Relaxed structures: AgCu2AuSn2

Films of AgCu2AuSn2 with (100) faces were cut to different thicknesses. Each has the bulk's composition, and bare surfaces. The in-plane lattice was held at the bulk's, and all atoms relaxed.

The (100) surface of AgCu2AuSn2 (I4mm), 4.1 Å film, relaxed in PBEsol (Quantum ESPRESSO):
12
Lattice="12.6081 0 0 0 4.1084 0 0 0 15.0569" pbc="T T F"
Sn 1.682 2.054 5.557
Sn 10.778 2.054 6.016
Cu 12.48 0 6.355
Ag 4.15 2.054 7.079
Au 2.21 0 7.425
Cu 6.525 0 7.35
Au 8.514 2.054 7.632
Cu 0.221 2.054 7.706
Ag 10.454 0 7.978
Cu 6.176 2.054 8.702
Sn 4.474 0 9.041
Sn 7.986 0 9.5

The (100) surface of AgCu2AuSn2 (I4mm), 6.2 Å film, relaxed in PBEsol (Quantum ESPRESSO):
18
Lattice="12.6081 0 0 0 4.1084 0 0 0 17.1138" pbc="T T F"
Cu 12.583 0 6.533
Sn 1.834 2.054 6.518
Ag 4.63 2.054 6.526
Sn 10.773 2.054 6.467
Au 8.004 2.054 6.647
Cu 6.331 0 6.9
Au 1.62 0 8.557
Sn 4.277 0 8.557
Sn 8.366 0 8.557
Ag 10.992 0 8.557
Cu 6.232 2.054 8.557
Cu 12.589 2.054 8.557
Cu 6.331 0 10.214
Au 8.004 2.054 10.467
Cu 12.583 0 10.58
Sn 1.834 2.054 10.596
Ag 4.63 2.054 10.588
Sn 10.773 2.054 10.647

The (100) surface of AgCu2AuSn2 (I4mm), 8.2 Å film, relaxed in PBEsol (Quantum ESPRESSO):
24
Lattice="12.6081 0 0 0 4.1084 0 0 0 19.1707" pbc="T T F"
Cu 12.562 0 6.436
Sn 1.743 2.054 6.408
Sn 10.848 2.054 6.391
Ag 4.588 2.054 6.567
Au 8.095 2.054 6.723
Cu 6.372 0 6.979
Au 1.589 0 8.458
Ag 10.989 0 8.492
Sn 4.294 0 8.629
Cu 6.27 2.054 8.558
Cu 12.575 2.054 8.699
Sn 8.332 0 8.759
Sn 2.028 2.054 10.412
Cu 6.271 0 10.472
Sn 10.598 2.054 10.542
Cu 12.574 0 10.613
Ag 4.685 2.054 10.678
Au 7.893 2.054 10.713
Cu 0.068 2.054 12.192
Au 1.791 0 12.448
Ag 10.892 0 12.604
Cu 6.258 2.054 12.735
Sn 4.544 0 12.779
Sn 8.047 0 12.763
